Relaxed structures: CsPb2F5

Films of CsPb2F5 with (100) faces were cut to different thicknesses. Each has the bulk's composition, and bare surfaces. Indices refer to the conventional cell of the ordered crystal (I4/mmm). The in-plane lattice was held at the bulk's, and all atoms relaxed.

CsPb2F5 (I4/mmm), relaxed in HSE06:
{"group": "I4/mmm", "cell": {"a": 4.762, "c": 14.702}, "sites": [["Cs", "2a", 0, 0, 0], ["F", "2b", 0, 0, 0.5], ["F", "8g", 0, 0.5, 0.1344], ["Pb", "4e", 0, 0, 0.3426]]}

The (100) surface of CsPb2F5 (I4/mmm), 4.7 Å film, relaxed in HSE06:
16
Lattice="14.7014 0 0 0 4.7615 0 0 0 15.357" pbc="T T F"
Cs 7.351 2.381 6.03
F 5.52 0 6.341
F 9.182 0 6.341
F 0 2.381 6.761
Pb 2.341 2.381 6.939
Pb 12.36 2.381 6.939
F 2.636 0 7.429
F 12.066 0 7.429
F 4.715 2.381 7.928
F 9.986 2.381 7.928
Pb 5.01 0 8.418
Pb 9.692 0 8.418
F 7.351 0 8.596
F 1.831 2.381 9.016
F 12.87 2.381 9.016
Cs 0 0 9.327

The (100) surface of CsPb2F5 (I4/mmm), 4.7 Å film, relaxed in PBEsol:
16
Lattice="13.9435 0 0 0 4.7138 0 0 0 15.357" pbc="T T F"
Cs 6.972 2.357 6.143
F 5.198 0 6.444
F 8.746 0 6.444
F 0 2.357 6.59
Pb 2.298 2.357 6.823
Pb 11.645 2.357 6.823
F 2.42 0 7.36
F 11.523 0 7.36
F 4.552 2.357 7.997
F 9.392 2.357 7.997
Pb 4.674 0 8.534
Pb 9.27 0 8.534
F 6.972 0 8.767
F 1.774 2.357 8.913
F 12.17 2.357 8.913
Cs 0 0 9.214

The (100) surface of CsPb2F5 (I4/mmm), 4.7 Å film, relaxed in r2SCAN:
16
Lattice="13.8445 0 0 0 4.7305 0 0 0 15.357" pbc="T T F"
Cs 6.922 2.365 6.137
F 5.083 0 6.471
F 8.761 0 6.471
F 0 2.365 6.678
Pb 2.31 2.365 6.789
Pb 11.534 2.365 6.789
F 2.378 0 7.354
F 11.466 0 7.354
F 4.544 2.365 8.003
F 9.301 2.365 8.003
Pb 4.612 0 8.568
Pb 9.232 0 8.568
F 6.922 0 8.679
F 1.839 2.365 8.886
F 12.006 2.365 8.886
Cs 0 0 9.22

The (100) surface of CsPb2F5 (I4/mmm), 7.1 Å film, relaxed in HSE06 (doubtful: the cell's symmetry or starting geometry may have kept it from a lower structure):
24
Lattice="14.7014 0 0 0 4.7615 0 0 0 17.714" pbc="T T F"
Cs 7.351 2.381 6.457
F 5.404 0 6.559
F 9.298 0 6.559
F 0 2.381 6.603
Pb 2.318 2.381 6.602
Pb 12.384 2.381 6.602
F 2.026 0 6.735
F 12.676 0 6.735
Cs 0 0 8.857
Pb 5.042 0 8.857
F 7.351 0 8.857
Pb 9.659 0 8.857
F 2.045 2.381 8.857
F 5.287 2.381 8.857
F 9.414 2.381 8.857
F 12.656 2.381 8.857
F 2.026 0 10.979
F 12.676 0 10.979
F 0 2.381 11.111
Pb 2.318 2.381 11.112
Pb 12.384 2.381 11.112
F 5.404 0 11.155
F 9.298 0 11.155
Cs 7.351 2.381 11.257

The (100) surface of CsPb2F5 (I4/mmm), 7.1 Å film, relaxed in PBEsol (doubtful: the cell's symmetry or starting geometry may have kept it from a lower structure):
24
Lattice="13.9435 0 0 0 4.7138 0 0 0 17.714" pbc="T T F"
Cs 6.972 2.357 6.534
F 5.058 0 6.569
F 8.885 0 6.569
F 0 2.357 6.568
Pb 2.309 2.357 6.614
Pb 11.635 2.357 6.614
F 1.982 0 6.766
F 11.962 0 6.766
Cs 0 0 8.857
Pb 4.655 0 8.857
F 6.972 0 8.857
Pb 9.288 0 8.857
F 1.962 2.357 8.857
F 4.947 2.357 8.857
F 8.997 2.357 8.857
F 11.982 2.357 8.857
F 1.982 0 10.948
F 11.962 0 10.948
F 5.058 0 11.146
F 8.885 0 11.146
F 0 2.357 11.146
Pb 2.309 2.357 11.1
Pb 11.635 2.357 11.1
Cs 6.972 2.357 11.18

The (100) surface of CsPb2F5 (I4/mmm), 7.1 Å film, relaxed in r2SCAN (doubtful: the cell's symmetry or starting geometry may have kept it from a lower structure):
24
Lattice="13.8445 0 0 0 4.7305 0 0 0 17.714" pbc="T T F"
Cs 6.922 2.365 6.49
F 5 0 6.56
F 8.844 0 6.56
F 0 2.365 6.609
Pb 2.312 2.365 6.603
Pb 11.532 2.365 6.603
F 1.965 0 6.754
F 11.879 0 6.754
Cs 0 0 8.857
Pb 4.608 0 8.857
F 6.922 0 8.857
Pb 9.237 0 8.857
F 1.997 2.365 8.857
F 4.941 2.365 8.857
F 8.904 2.365 8.857
F 11.847 2.365 8.857
F 1.965 0 10.96
F 11.879 0 10.96
F 0 2.365 11.105
Pb 2.312 2.365 11.111
Pb 11.532 2.365 11.111
F 5 0 11.154
F 8.844 0 11.154
Cs 6.922 2.365 11.224

The (100) surface of CsPb2F5 (I4/mmm), 9.4 Å film, relaxed in HSE06:
32
Lattice="14.7014 0 0 0 4.7615 0 0 0 20.071" pbc="T T F"
Cs 7.351 2.381 5.768
F 5.574 0 6.146
F 9.127 0 6.146
F 0 2.381 6.674
Pb 2.346 2.381 6.747
Pb 12.356 2.381 6.747
F 2.578 0 7.203
F 12.123 0 7.203
F 4.736 2.381 7.737
F 9.965 2.381 7.737
Pb 4.987 0 8.233
Pb 9.715 0 8.233
F 7.351 0 8.543
F 1.941 2.381 8.858
F 12.761 2.381 8.858
Cs 0 0 9.149
Cs 7.351 2.381 10.922
F 5.41 0 11.213
F 9.291 0 11.213
F 0 2.381 11.528
Pb 2.364 2.381 11.838
Pb 12.338 2.381 11.838
F 2.615 0 12.334
F 12.087 0 12.334
F 4.772 2.381 12.868
F 9.929 2.381 12.868
Pb 5.005 0 13.324
Pb 9.696 0 13.324
F 7.351 0 13.397
F 1.776 2.381 13.925
F 12.925 2.381 13.925
Cs 0 0 14.303

The (100) surface of CsPb2F5 (I4/mmm), 9.4 Å film, relaxed in PBEsol:
32
Lattice="13.9435 0 0 0 4.7138 0 0 0 20.071" pbc="T T F"
Cs 6.972 2.357 5.961
F 5.201 0 6.295
F 8.743 0 6.295
F 0 2.357 6.603
Pb 2.306 2.357 6.717
Pb 11.638 2.357 6.717
F 2.339 0 7.21
F 11.604 0 7.21
F 4.608 2.357 7.893
F 9.336 2.357 7.893
Pb 4.646 0 8.413
Pb 9.298 0 8.413
F 6.972 0 8.697
F 1.896 2.357 8.849
F 12.048 2.357 8.849
Cs 0 0 9.151
Cs 6.972 2.357 10.92
F 5.076 0 11.222
F 8.867 0 11.222
F 0 2.357 11.374
Pb 2.326 2.357 11.658
Pb 11.618 2.357 11.658
F 2.364 0 12.178
F 11.58 0 12.178
F 4.632 2.357 12.861
F 9.311 2.357 12.861
Pb 4.666 0 13.354
Pb 9.278 0 13.354
F 6.972 0 13.468
F 1.771 2.357 13.776
F 12.172 2.357 13.776
Cs 0 0 14.11

The (100) surface of CsPb2F5 (I4/mmm), 9.4 Å film, relaxed in r2SCAN:
32
Lattice="13.8445 0 0 0 4.7305 0 0 0 20.071" pbc="T T F"
Cs 6.922 2.365 5.966
F 5.103 0 6.325
F 8.742 0 6.325
F 0 2.365 6.577
Pb 2.303 2.365 6.65
Pb 11.541 2.365 6.65
F 2.296 0 7.173
F 11.548 0 7.173
F 4.608 2.365 7.921
F 9.237 2.365 7.921
Pb 4.577 0 8.443
Pb 9.268 0 8.443
F 6.922 0 8.67
F 1.898 2.365 8.772
F 11.946 2.365 8.772
Cs 0 0 9.17
Cs 6.922 2.365 10.901
F 5.024 0 11.299
F 8.821 0 11.299
F 0 2.365 11.401
Pb 2.345 2.365 11.628
Pb 11.499 2.365 11.628
F 2.314 0 12.15
F 11.53 0 12.15
F 4.626 2.365 12.898
F 9.218 2.365 12.898
Pb 4.619 0 13.421
Pb 9.226 0 13.421
F 6.922 0 13.494
F 1.819 2.365 13.746
F 12.025 2.365 13.746
Cs 0 0 14.105

The (100) surface of CsPb2F5 (I4/mmm), 11.8 Å film, relaxed in HSE06 (doubtful: the cell's symmetry or starting geometry may have kept it from a lower structure):
40
Lattice="14.7014 0 0 0 4.7615 0 0 0 22.428" pbc="T T F"
Cs 7.351 2.381 6.001
F 5.612 0 6.387
F 9.09 0 6.387
F 0 2.381 6.609
Pb 2.406 2.381 6.714
Pb 12.296 2.381 6.714
F 2.559 0 7.166
F 12.142 0 7.166
F 4.607 2.381 7.95
F 10.095 2.381 7.95
Pb 4.999 0 8.508
Pb 9.703 0 8.508
F 7.351 0 8.761
Cs 0 0 8.88
F 1.887 2.381 8.851
F 12.814 2.381 8.851
F 1.92 0 11.214
F 5.304 0 11.214
F 9.397 0 11.214
F 12.781 0 11.214
F 0 2.381 11.214
Pb 2.333 2.381 11.214
Cs 7.351 2.381 11.214
Pb 12.369 2.381 11.214
Cs 0 0 13.548
F 1.887 2.381 13.577
F 12.814 2.381 13.577
F 7.351 0 13.667
Pb 4.999 0 13.92
Pb 9.703 0 13.92
F 4.607 2.381 14.478
F 10.095 2.381 14.478
F 2.559 0 15.262
F 12.142 0 15.262
Pb 2.406 2.381 15.714
Pb 12.296 2.381 15.714
F 0 2.381 15.819
F 5.612 0 16.042
F 9.09 0 16.042
Cs 7.351 2.381 16.427

The (100) surface of CsPb2F5 (I4/mmm), 11.8 Å film, relaxed in PBEsol (doubtful: the cell's symmetry or starting geometry may have kept it from a lower structure):
40
Lattice="13.9435 0 0 0 4.7138 0 0 0 22.428" pbc="T T F"
Cs 6.972 2.357 6.13
F 5.244 0 6.451
F 8.699 0 6.451
F 0 2.357 6.596
Pb 2.35 2.357 6.701
Pb 11.593 2.357 6.701
F 2.366 0 7.161
F 11.578 0 7.161
F 4.503 2.357 8.03
F 9.44 2.357 8.03
Pb 4.657 0 8.6
Pb 9.286 0 8.6
Cs 0 0 8.938
F 6.972 0 8.859
F 1.853 2.357 8.864
F 12.09 2.357 8.864
F 1.886 0 11.214
F 4.979 0 11.214
F 8.965 0 11.214
F 12.057 0 11.214
F 0 2.357 11.214
Pb 2.328 2.357 11.214
Cs 6.972 2.357 11.214
Pb 11.615 2.357 11.214
Cs 0 0 13.49
F 6.972 0 13.569
F 1.853 2.357 13.564
F 12.09 2.357 13.564
Pb 4.657 0 13.828
Pb 9.286 0 13.828
F 4.503 2.357 14.398
F 9.44 2.357 14.398
F 2.366 0 15.267
F 11.578 0 15.267
Pb 2.35 2.357 15.727
Pb 11.593 2.357 15.727
F 0 2.357 15.832
F 5.244 0 15.978
F 8.699 0 15.978
Cs 6.972 2.357 16.298

The (100) surface of CsPb2F5 (I4/mmm), 11.8 Å film, relaxed in r2SCAN (doubtful: the cell's symmetry or starting geometry may have kept it from a lower structure):
40
Lattice="13.8445 0 0 0 4.7305 0 0 0 22.428" pbc="T T F"
Cs 6.922 2.365 6.094
F 5.145 0 6.438
F 8.7 0 6.438
F 0 2.365 6.628
Pb 2.354 2.365 6.666
Pb 11.491 2.365 6.666
F 2.315 0 7.127
F 11.53 0 7.127
F 4.524 2.365 8.025
F 9.321 2.365 8.025
Pb 4.604 0 8.597
Pb 9.24 0 8.597
F 6.922 0 8.788
F 1.893 2.365 8.839
F 11.951 2.365 8.839
Cs 0 0 8.934
F 1.901 0 11.214
F 4.984 0 11.214
F 8.86 0 11.214
F 11.943 0 11.214
F 0 2.365 11.214
Pb 2.341 2.365 11.214
Cs 6.922 2.365 11.214
Pb 11.503 2.365 11.214
Cs 0 0 13.494
F 6.922 0 13.64
F 1.893 2.365 13.589
F 11.951 2.365 13.589
Pb 4.604 0 13.831
Pb 9.24 0 13.831
F 4.524 2.365 14.403
F 9.321 2.365 14.403
F 2.315 0 15.301
F 11.53 0 15.301
F 0 2.365 15.8
Pb 2.354 2.365 15.762
Pb 11.491 2.365 15.762
F 5.145 0 15.99
F 8.7 0 15.99
Cs 6.922 2.365 16.334

The (100) surface of CsPb2F5 (I4/mmm), 11.8 Å film, relaxed in r2SCAN+rVV10 (doubtful: the cell's symmetry or starting geometry may have kept it from a lower structure):
40
Lattice="13.4613 0 0 0 4.7007 0 0 0 22.428" pbc="T T F"
Cs 6.731 2.35 6.148
F 4.928 0 6.48
F 8.533 0 6.48
F 0 2.35 6.622
Pb 2.329 2.35 6.661
Pb 11.132 2.35 6.661
F 2.166 0 7.089
F 11.296 0 7.089
F 4.526 2.35 8.151
F 8.936 2.35 8.151
Pb 4.43 0 8.662
Pb 9.031 0 8.662
F 6.731 0 8.82
F 1.886 2.35 8.844
F 11.575 2.35 8.844
Cs 0 0 8.976
F 1.893 0 11.214
F 4.85 0 11.214
F 8.611 0 11.214
F 11.568 0 11.214
F 0 2.35 11.214
Pb 2.347 2.35 11.214
Cs 6.731 2.35 11.214
Pb 11.114 2.35 11.214
Cs 0 0 13.452
F 6.731 0 13.608
F 1.886 2.35 13.584
F 11.575 2.35 13.584
Pb 4.43 0 13.766
Pb 9.031 0 13.766
F 4.526 2.35 14.277
F 8.936 2.35 14.277
F 2.166 0 15.339
F 11.296 0 15.339
F 0 2.35 15.806
Pb 2.329 2.35 15.767
Pb 11.132 2.35 15.767
F 4.928 0 15.948
F 8.533 0 15.948
Cs 6.731 2.35 16.28
